Relaxed structures from a DFT study of Ga on Si's site in Si3N4 (P63/m)

They can include metastable forms, forms that only their symmetry keeps from distorting, and reference structures, such as a clean host or a free molecule. Many lattices were held, and may come from another functional.

A supercell with the defect (1 Ga, 48 N and 35 Si atoms, charge -1), relaxed in r2SCAN:
84
Lattice="3.8027 -6.5864 5.8111 -7.6053 0 5.8111 -3.8027 -6.5864 -5.8111" pbc="T T T"
N -2.794 -8.749 -2.178
N -6.241 -6.407 -2.158
N -2.413 -4.596 -2.183
N -1.097 -11.028 -0.855
Si -3.588 -9.272 -0.723
N -5.177 -8.561 -0.722
N -8.996 -6.804 -0.738
N -1.442 -6.77 -0.732
Si -6.215 -5.438 -0.722
Si -1.591 -5.05 -0.733
N -4.802 -4.436 -0.691
N -1.379 -1.957 -0.732
Ga -0.249 -10.495 0.728
N -7.604 -8.781 0.719
N -2.783 -8.76 0.727
N 0.01 -8.641 0.733
Si -6.012 -8.108 0.731
Si -8.982 -7.732 0.728
Si -1.386 -7.71 0.729
N -6.195 -6.385 0.736
N -2.411 -4.593 0.731
Si -4.003 -3.914 0.738
N -3.804 -2.196 0.729
Si -2.215 -1.507 0.724
Si -2.447 -12.028 2.203
Si -5.412 -11.658 2.179
N -3.83 -10.984 2.168
Si -3.59 -9.273 2.178
N -5.178 -8.558 2.183
N -8.993 -6.802 2.193
N -1.451 -6.771 2.191
Si -6.215 -5.435 2.186
Si 1.387 -5.42 2.174
Si -9.178 -5.071 2.173
Si -1.588 -5.053 2.186
N -7.581 -4.391 2.204
N -4.808 -4.422 2.183
N 0.004 -4.378 2.182
Si -7.397 -2.676 2.18
Si 0.21 -2.662 2.18
N -1.378 -1.962 2.178
N -1.093 -11.036 2.31
N -6.23 -11.207 3.632
Si -7.826 -10.51 3.618
N -7.604 -8.788 3.634
N -2.794 -8.755 3.631
N -0.014 -8.796 3.645
Si -6.015 -8.112 3.64
Si 1.573 -8.117 3.617
Si -8.984 -7.744 3.643
Si -1.387 -7.745 3.626
N -6.19 -6.383 3.638
N 1.352 -6.402 3.603
N -2.427 -4.605 3.636
Si -4.01 -3.912 3.627
N -6.586 -2.17 3.632
N -3.803 -2.205 3.619
Si -2.216 -1.528 3.638
Si -5.179 -1.159 3.628
Si -0.221 -10.52 3.651
Si -5.377 -11.66 5.088
N -3.78 -10.978 5.061
Si -3.594 -9.264 5.082
N -5.169 -8.548 5.088
N -1.423 -6.797 5.084
Si -6.219 -5.417 5.081
Si 1.356 -5.442 5.057
Si -1.605 -5.072 5.087
N -7.601 -4.378 5.089
N -4.822 -4.394 5.07
N -0.026 -4.397 5.085
Si -7.398 -2.661 5.083
N -6.13 -11.243 6.536
N -2.782 -8.769 6.537
Si -6.015 -8.074 6.536
Si -1.385 -7.746 6.534
N 1.389 -6.376 6.535
N -6.152 -6.342 6.529
N -2.445 -4.628 6.534
Si -4.017 -3.908 6.525
N -6.59 -2.159 6.537
N -5.169 -8.545 7.987
N -1.418 -6.797 7.985
N -4.82 -4.401 7.964

A supercell with the defect (1 Ga, 120 N and 89 Si atoms, charge -1), relaxed in r2SCAN:
210
Lattice="0 -13.1728 0 -11.408 -6.5864 0 0 0 -14.5277" pbc="T T T"
N -9.933 -17.83 -13.801
N -6.584 -15.359 -13.801
N -3.804 -15.365 -13.801
N -11.394 -15.224 -13.801
Si -9.814 -14.656 -13.801
Si -5.19 -14.332 -13.801
N -2.415 -12.958 -13.801
N -9.948 -12.921 -13.801
N -6.255 -11.217 -13.801
Si -7.824 -10.489 -13.801
Ga -0.248 -10.492 -13.801
N -7.602 -8.778 -13.801
N -2.782 -8.76 -13.801
N -10.392 -8.746 -13.801
Si -6.01 -8.105 -13.801
Si -8.981 -7.73 -13.801
Si -1.385 -7.71 -13.801
N -6.187 -6.38 -13.801
N -2.417 -4.596 -13.801
Si -4.006 -3.908 -13.801
Si -2.215 -1.502 -13.801
Si -9.18 -18.245 -12.353
Si -5.413 -11.659 -12.35
Si -3.587 -9.272 -12.351
Si -7.397 -15.85 -12.347
N -8.969 -15.126 -12.349
N -5.227 -13.384 -12.348
Si -10.022 -12.001 -12.347
Si -2.447 -12.024 -12.324
N -8.628 -10.972 -12.339
N -3.834 -10.983 -12.349
Si -11.201 -9.247 -12.348
N -5.177 -8.559 -12.349
N -8.989 -6.803 -12.335
N -1.445 -6.77 -12.336
Si -6.213 -5.432 -12.346
Si -1.593 -5.053 -12.343
N -7.582 -4.392 -12.321
N -4.806 -4.42 -12.349
N 0 -4.378 -12.344
N -1.379 -1.958 -12.346
N -1.095 -11.027 -12.217
N -10.023 -17.787 -10.892
N -6.586 -15.351 -10.891
Si -9.823 -14.696 -10.904
Si -5.187 -14.33 -10.895
N -10.001 -12.964 -10.899
N -2.45 -12.99 -10.872
N -6.24 -11.212 -10.891
Si -7.815 -10.494 -10.889
Si -0.22 -10.516 -10.877
N -10.39 -8.757 -10.891
N -7.599 -8.783 -10.88
N -2.795 -8.754 -10.892
N -0.004 -8.787 -10.882
Si -6.007 -8.108 -10.896
Si -8.98 -7.744 -10.891
Si -1.384 -7.744 -10.901
N -6.183 -6.385 -10.893
N -2.423 -4.6 -10.886
Si -4.013 -3.917 -10.894
N -3.812 -2.204 -10.893
Si -2.223 -1.525 -10.89
Si -9.196 -18.24 -9.445
Si -7.397 -15.85 -9.444
N -8.98 -15.14 -9.445
N -5.22 -13.381 -9.44
Si -10.028 -12.021 -9.445
Si -2.422 -12.023 -9.438
Si -5.394 -11.657 -9.443
N -8.627 -10.998 -9.439
N -3.803 -10.978 -9.438
N -1.014 -11.014 -9.411
Si -11.2 -9.261 -9.443
Si -3.592 -9.263 -9.444
N -5.178 -8.563 -9.439
N -9.01 -6.794 -9.437
N -1.411 -6.793 -9.441
Si -6.223 -5.435 -9.442
Si -1.59 -5.07 -9.441
N -7.601 -4.394 -9.433
N -4.819 -4.418 -9.44
N 0.001 -4.392 -9.439
N -1.377 -1.973 -9.44
N -10.024 -17.789 -7.986
N -11.406 -15.373 -7.984
N -6.588 -15.352 -7.989
Si -9.816 -14.696 -7.992
Si -5.187 -14.331 -7.99
N -9.999 -12.97 -7.99
N -2.401 -12.973 -7.984
N -6.231 -11.206 -7.989
Si -7.816 -10.502 -7.989
Si -0.205 -10.506 -7.982
N -10.391 -8.762 -7.989
N -7.606 -8.786 -7.985
N -2.785 -8.762 -7.989
Si -6.014 -8.111 -7.99
Si -8.986 -7.744 -7.989
Si -1.38 -7.746 -7.991
N -6.193 -6.386 -7.989
N -2.427 -4.619 -7.988
Si -4.012 -3.916 -7.99
N -3.805 -2.199 -7.989
Si -2.214 -1.521 -7.989
Si -9.19 -18.243 -6.537
Si -7.395 -15.851 -6.537
N -8.978 -15.143 -6.537
N -5.216 -13.382 -6.537
Si -10.027 -12.022 -6.537
Si -2.42 -12.021 -6.537
Si -5.393 -11.657 -6.537
N -8.624 -11.002 -6.537
N -3.802 -10.98 -6.538
N -1.016 -11.005 -6.537
Si -11.2 -9.263 -6.537
Si -3.591 -9.263 -6.537
N -5.178 -8.561 -6.537
N -9.012 -6.795 -6.537
N -1.408 -6.796 -6.537
Si -6.221 -5.436 -6.537
Si -1.591 -5.072 -6.537
N -7.599 -4.395 -6.538
N -4.818 -4.417 -6.537
N 0 -4.394 -6.538
N -1.377 -1.975 -6.537
N -10.024 -17.789 -5.089
N -11.406 -15.373 -5.09
N -6.588 -15.352 -5.086
Si -9.816 -14.696 -5.082
Si -5.187 -14.331 -5.084
N -9.999 -12.97 -5.085
N -2.401 -12.973 -5.091
N -6.231 -11.206 -5.086
Si -7.816 -10.502 -5.086
Si -0.205 -10.506 -5.093
N -10.391 -8.762 -5.086
N -7.606 -8.786 -5.089
N -2.785 -8.762 -5.086
Si -6.014 -8.111 -5.085
Si -8.986 -7.744 -5.086
Si -1.38 -7.746 -5.083
N -6.193 -6.386 -5.086
N -2.427 -4.619 -5.087
Si -4.012 -3.916 -5.085
N -3.805 -2.199 -5.086
Si -2.214 -1.521 -5.086
N -1.014 -11.014 -3.664
Si -9.196 -18.24 -3.629
Si -7.397 -15.849 -3.631
N -8.979 -15.14 -3.63
N -5.22 -13.381 -3.635
Si -10.028 -12.021 -3.63
Si -2.422 -12.023 -3.637
Si -5.394 -11.657 -3.631
N -8.627 -10.998 -3.636
N -3.803 -10.978 -3.637
Si -11.2 -9.261 -3.632
Si -3.592 -9.263 -3.631
N -5.178 -8.562 -3.636
N -9.01 -6.794 -3.638
N -1.411 -6.793 -3.634
Si -6.223 -5.435 -3.633
Si -1.59 -5.07 -3.633
N -7.601 -4.394 -3.642
N -4.819 -4.418 -3.635
N 0.001 -4.392 -3.637
N -1.377 -1.973 -3.635
N -10.023 -17.787 -2.183
N -6.586 -15.351 -2.184
Si -9.823 -14.696 -2.171
Si -5.187 -14.33 -2.18
N -10.002 -12.964 -2.176
N -2.45 -12.99 -2.202
N -6.24 -11.212 -2.184
Si -7.815 -10.494 -2.186
Si -0.22 -10.516 -2.198
N -10.39 -8.757 -2.184
N -7.599 -8.783 -2.195
N -2.795 -8.754 -2.182
N -0.004 -8.787 -2.192
Si -6.007 -8.108 -2.179
Si -8.98 -7.744 -2.184
Si -1.384 -7.744 -2.174
N -6.183 -6.385 -2.182
N -2.423 -4.6 -2.188
Si -4.013 -3.916 -2.181
N -3.812 -2.204 -2.181
Si -2.223 -1.525 -2.185
N -1.095 -11.027 -0.858
Si -2.447 -12.024 -0.751
N -7.582 -4.392 -0.754
Si -9.18 -18.245 -0.722
Si -7.397 -15.85 -0.728
N -8.969 -15.126 -0.726
N -5.227 -13.384 -0.727
Si -10.022 -12.001 -0.728
Si -5.413 -11.659 -0.724
N -8.628 -10.972 -0.735
N -3.834 -10.983 -0.726
Si -3.587 -9.272 -0.724
Si -11.201 -9.247 -0.727
N -5.177 -8.559 -0.726
N -8.99 -6.803 -0.74
N -1.445 -6.77 -0.739
Si -6.213 -5.432 -0.729
Si -1.593 -5.053 -0.731
N -4.806 -4.42 -0.725
N 0 -4.378 -0.731
N -1.379 -1.958 -0.729

A supercell with the defect (1 Ga, 48 N and 35 Si atoms, charge -1), relaxed in HSE06:
84
Lattice="3.7991 -6.5802 5.8041 -7.5982 0 5.8041 -3.7991 -6.5802 -5.8041" pbc="T T T"
N -2.79 -8.743 -2.175
N -6.235 -6.406 -2.155
N -2.413 -4.594 -2.181
N -1.097 -11.021 -0.852
Si -3.582 -9.266 -0.722
N -5.171 -8.557 -0.721
N -8.987 -6.799 -0.737
N -1.439 -6.765 -0.731
Si -6.211 -5.437 -0.721
Si -1.591 -5.046 -0.732
N -4.799 -4.436 -0.69
N -1.377 -1.959 -0.731
Ga -0.25 -10.489 0.727
N -7.597 -8.776 0.718
N -2.78 -8.753 0.727
N 0.01 -8.639 0.732
Si -6.006 -8.105 0.73
Si -8.972 -7.726 0.727
Si -1.383 -7.704 0.728
N -6.19 -6.383 0.735
N -2.41 -4.591 0.731
Si -4.001 -3.913 0.737
N -3.8 -2.197 0.729
Si -2.213 -1.51 0.723
Si -2.447 -12.021 2.2
Si -5.407 -11.647 2.177
N -3.826 -10.976 2.166
Si -3.584 -9.267 2.176
N -5.172 -8.554 2.18
N -8.984 -6.797 2.19
N -1.448 -6.766 2.188
Si -6.211 -5.434 2.183
Si 1.384 -5.42 2.172
Si -9.169 -5.068 2.171
Si -1.587 -5.049 2.183
N -7.573 -4.389 2.202
N -4.805 -4.422 2.18
N 0.003 -4.377 2.179
Si -7.388 -2.676 2.178
Si 0.212 -2.662 2.178
N -1.375 -1.964 2.176
N -1.093 -11.028 2.306
N -6.225 -11.199 3.628
Si -7.822 -10.503 3.614
Si -0.224 -10.513 3.647
N -7.597 -8.783 3.629
N -0.014 -8.791 3.641
N -2.79 -8.749 3.627
Si -6.009 -8.11 3.636
Si 1.572 -8.114 3.613
Si -8.973 -7.738 3.638
Si -1.384 -7.739 3.622
N -6.185 -6.381 3.634
N 1.35 -6.401 3.599
N -2.427 -4.603 3.632
Si -4.009 -3.911 3.623
N -6.578 -2.17 3.628
N -3.8 -2.205 3.614
Si -2.213 -1.531 3.634
Si -5.172 -1.159 3.623
Si -5.371 -11.65 5.082
N -3.776 -10.97 5.055
Si -3.588 -9.258 5.076
N -5.163 -8.543 5.082
N -1.421 -6.792 5.078
Si -6.215 -5.417 5.075
Si 1.353 -5.441 5.051
Si -1.604 -5.068 5.081
N -7.595 -4.377 5.083
N -4.82 -4.394 5.064
N -0.026 -4.395 5.079
Si -7.39 -2.662 5.077
N -6.126 -11.234 6.528
N -2.778 -8.763 6.53
Si -6.01 -8.071 6.529
Si -1.382 -7.74 6.527
N 1.387 -6.374 6.528
N -6.147 -6.341 6.522
N -2.444 -4.625 6.526
Si -4.016 -3.907 6.517
N -6.583 -2.159 6.529
N -5.163 -8.54 7.977
N -1.416 -6.792 7.975
N -4.817 -4.4 7.955

A supercell with the defect (1 Ga, 48 N and 35 Si atoms, charge -1), relaxed in PBEsol:
84
Lattice="3.8129 -6.6042 5.8211 -7.6259 0 5.8211 -3.8129 -6.6042 -5.8211" pbc="T T T"
N -2.791 -8.772 -2.181
N -6.262 -6.438 -2.162
N -2.427 -4.601 -2.187
N -1.109 -11.061 -0.85
Si -3.584 -9.303 -0.725
N -5.183 -8.596 -0.723
N -9.017 -6.813 -0.738
N -1.44 -6.78 -0.733
Si -6.24 -5.465 -0.724
Si -1.6 -5.055 -0.733
N -4.826 -4.455 -0.694
N -1.375 -1.974 -0.733
Ga -0.262 -10.527 0.73
N -7.625 -8.807 0.72
N -2.781 -8.782 0.729
N 0.01 -8.677 0.735
Si -6.023 -8.145 0.732
Si -8.998 -7.745 0.729
Si -1.382 -7.726 0.73
N -6.216 -6.416 0.737
N -2.424 -4.6 0.733
Si -4.026 -3.926 0.739
N -3.814 -2.205 0.731
Si -2.217 -1.526 0.725
Si -2.462 -12.073 2.205
Si -5.432 -11.68 2.183
N -3.84 -11.017 2.171
Si -3.587 -9.303 2.182
N -5.184 -8.594 2.187
N -9.013 -6.811 2.197
N -1.45 -6.782 2.194
Si -6.24 -5.463 2.189
Si 1.382 -5.448 2.179
Si -9.208 -5.075 2.177
Si -1.596 -5.058 2.19
N -7.602 -4.405 2.208
N -4.832 -4.441 2.186
N 0.004 -4.393 2.186
Si -7.404 -2.688 2.184
Si 0.223 -2.674 2.184
N -1.374 -1.979 2.182
N -1.105 -11.069 2.308
N -6.254 -11.231 3.639
Si -7.86 -10.539 3.626
N -7.625 -8.814 3.64
N -2.79 -8.778 3.637
Si 1.582 -8.154 3.624
Si -6.027 -8.149 3.647
Si -8.999 -7.758 3.649
Si -1.381 -7.759 3.632
N -6.211 -6.414 3.645
N 1.351 -6.433 3.611
N -2.442 -4.611 3.643
Si -4.034 -3.923 3.633
N -6.592 -2.177 3.638
N -3.814 -2.213 3.624
Si -2.217 -1.547 3.644
Si -5.184 -1.154 3.634
Si -0.234 -10.549 3.656
N -0.014 -8.824 3.652
Si -5.396 -11.681 5.097
N -3.79 -11.011 5.069
Si -3.591 -9.293 5.091
N -5.175 -8.582 5.098
N -1.423 -6.807 5.092
Si 1.352 -5.469 5.068
Si -6.245 -5.445 5.09
Si -1.614 -5.077 5.096
N -7.622 -4.393 5.098
N -4.848 -4.412 5.079
N -0.026 -4.412 5.095
Si -7.405 -2.673 5.092
N -6.158 -11.261 6.547
N -2.778 -8.794 6.549
Si -6.028 -8.112 6.548
Si -1.38 -7.76 6.546
N -6.173 -6.375 6.542
N 1.388 -6.407 6.547
N -2.46 -4.634 6.545
Si -4.042 -3.919 6.536
N -6.597 -2.165 6.549
N -5.174 -8.578 8.001
N -1.418 -6.807 7.999
N -4.845 -4.417 7.98
